Mn5Co4Pd (P4/mmm)

Mn5Co4Pd was derived from Fe5Co4Ni (P4/mmm; itself made from CoFe by substitution) by replacing Fe by Mn, then replacing Ni by Pd.

How was it computed?
The geometry is from PBEsol (VASP, 500 eV cutoff) under symmetry constraints. Single-point runs followed with revTPSS (VASP). Values from the machine-learned potential PET-OMat-S follow a separate relaxation.

Computing times, on virtual CPUs of a shared server
Method | k-points | One run
PBEsol (VASP) | 12×12×2 | 4.9 min on 16 CPUs
revTPSS (VASP) | 12×12×2 | 24 min on 12 CPUs
PET-OMat-S | n/a | under 1 s on 1 CPU
One run is the wall time to compute the 10-atom cell from scratch, at fixed geometry with those k-points, plus any analysis of its bands, orbitals and charges, which differs between methods.

The density of states is a broadened average over interpolated bands, and can be 20% or more from the value at the Fermi level itself. The formation energy's elemental references include antiferromagnetic fcc Mn. The spins were started parallel, and another order may lie lower.

Where are the atoms?
data_Mn5Co4Pd
_symmetry_space_group_name_H-M 'P4/mmm'
_symmetry_Int_Tables_number 123
_cell_length_a 2.849
_cell_length_b 2.849
_cell_length_c 14.498
_cell_angle_alpha 90
_cell_angle_beta 90
_cell_angle_gamma 90
loop_
_atom_site_label
_atom_site_fract_x
_atom_site_fract_y
_atom_site_fract_z
Mn1 0 0 0.1166
Mn2 0 0 0.3091
Mn3 0 0 0.5
Co1 0.5 0.5 0.213
Co2 0.5 0.5 0.4046
Pd1 0.5 0.5 0

What is known of its stability?
At 0 K, PET-OMat-S finds no imaginary vibration in a supercell of 40 atoms.

What does the calculation predict?
Property | Method and value
Formation energy (eV/atom) | PBEsol gives 0.019, PET-OMat-S gives −0.071
Spin moment per atom (μB) | PBEsol gives 2.09, revTPSS gives 2.12
Volume per atom (Å³) | PBEsol gives 11.77, PET-OMat-S gives 12.32
Bulk modulus (GPa) | PET-OMat-S gives 189
Density of states at E_F (states/eV per atom) | PBEsol gives 0.77, revTPSS gives 0.66

It has no band gap in PBEsol, and the states at the Fermi level are mainly Mn d and Co d.